Relaxed structures: Fe2Co3Ni3

Biaxial strain was applied to Fe2Co3Ni3 in the (001) plane. Positive strain is tensile. The atoms and the rest of the lattice relaxed, so that the only stress is the imposed one.

Fe2Co3Ni3 (P-4m2), -1% biaxial strain in the (001) plane, spin-polarized, relaxed in PBE (VASP):
{"group": "P-4m2", "cell": {"a": 3.524, "c": 7.073}, "sites": [["Co", "1b", 0.5, 0.5, 0], ["Co", "2g", 0, 0.5, 0.2485], ["Fe", "1a", 0, 0, 0], ["Fe", "1d", 0, 0, 0.5], ["Ni", "1c", 0.5, 0.5, 0.5], ["Ni", "2g", 0, 0.5, 0.7486]]}

Fe2Co3Ni3 (P-4m2), -2% biaxial strain in the (001) plane, spin-polarized, relaxed in PBE (VASP):
{"group": "P-4m2", "cell": {"a": 3.488, "c": 7.157}, "sites": [["Co", "1b", 0.5, 0.5, 0], ["Co", "2g", 0, 0.5, 0.2487], ["Fe", "1a", 0, 0, 0], ["Fe", "1d", 0, 0, 0.5], ["Ni", "1c", 0.5, 0.5, 0.5], ["Ni", "2g", 0, 0.5, 0.7487]]}

Fe2Co3Ni3 (P-4m2), -3% biaxial strain in the (001) plane, spin-polarized, relaxed in PBE (VASP):
{"group": "P-4m2", "cell": {"a": 3.452, "c": 7.241}, "sites": [["Co", "1b", 0.5, 0.5, 0], ["Co", "2g", 0, 0.5, 0.2489], ["Fe", "1a", 0, 0, 0], ["Fe", "1d", 0, 0, 0.5], ["Ni", "1c", 0.5, 0.5, 0.5], ["Ni", "2g", 0, 0.5, 0.7488]]}

Fe2Co3Ni3 (P-4m2), -3% biaxial strain in the (001) plane, other dimensions held, spin-polarized, relaxed in PBE (VASP):
{"group": "P-4m2", "cell": {"a": 3.452, "c": 6.99}, "sites": [["Co", "1b", 0.5, 0.5, 0], ["Co", "2g", 0, 0.5, 0.2488], ["Fe", "1a", 0, 0, 0], ["Fe", "1d", 0, 0, 0.5], ["Ni", "1c", 0.5, 0.5, 0.5], ["Ni", "2g", 0, 0.5, 0.7487]]}
